Ti2Sn2S5Se3 (P3m1)

This crystal was built from Hf2Sn2S5Se3 (P3m1; itself made from SnS2 by substitution) by replacing Hf by Ti.

Structure relaxed by HSE06+D3 in the program VASP. Relaxed separately: r2SCAN+D3(BJ) (VASP) and the machine-learned potential PET-OMat-S+D3(BJ).

Computing times, on virtual CPUs of a shared Intel Xeon server
Method | k-points | One run
HSE06+D3 (VASP) | 4×4×1 | 5.8 min on 8 CPUs
r2SCAN+D3(BJ) (VASP) | 8×8×1 | 4.7 min on 1 CPU
r2SCAN (VASP) | 8×8×1 | 17 min on 1 CPU
PBE0-1/3 (VASP) | 5×5×1 | 5.2 min on 16 CPUs
PET-OMat-S+D3(BJ) | n/a | under 1 s on 1 CPU
One run is the wall time to compute the 12-atom cell from scratch, at fixed geometry with those k-points, plus any analysis of its bands, orbitals and charges, which differs between methods. Semilocal runs correct the energies, forces and stresses of HSE06+D3 (VASP) for a coarse k-mesh, and a single run's time leaves them out.

The formation energy's elemental references include the S8 molecule. HSE06+D3 (VASP): In tests on layered crystals, this functional mostly had a layer's own lattice within 1%, but put the layers 2 to 3% too far apart. The HSE06+D3 k-mesh is coarse, which can put its gap about 0.05 eV off.

The crystal is trigonal (P3m1). Its primitive cell in extended XYZ format, in Å:
12
Lattice="3.5843 0 0 -1.7921 3.1041 0 0 0 24.3756" pbc="T T T"
S 1.792 1.035 4.63
S 1.792 1.035 10.634
S 0 2.069 13.581
S 0 2.069 19.947
S 1.792 1.035 23.064
Se 0 2.069 1.495
Se 0 2.069 7.437
Se 1.792 1.035 16.835
Sn 0 0 12.107
Sn 0 0 18.468
Ti 0 0 24.339
Ti 0 0 5.905

At 0 K, PET-OMat-S+D3(BJ) finds a vibration that is very soft or unstable.

Property | HSE06+D3 | r2SCAN+D3(BJ) | PET-OMat-S+D3(BJ)
Band gap (eV) | 0.73 | 0.30 | n/a
Formation energy (eV/atom) | n/a | −0.967 | −0.848
Volume per atom (Å³) | 22.60 | 22.24 | 21.73
Bulk modulus (GPa) | n/a | n/a | 41
Harmonic-mean electron mass (m_e) | n/a | 0.887 | n/a

In HSE06+D3 the valence edge is mainly Se p and S p; the conduction edge is mainly Ti d. PBE0-1/3 typically makes a semiconductor's gap 1.1 eV too wide. The hybrid PBE0-1/3 in the program VASP disagrees on the band gap, giving 1.96 eV. Local-orbital LDA in the program GPAW disagrees on the band gap, giving 0.00 eV.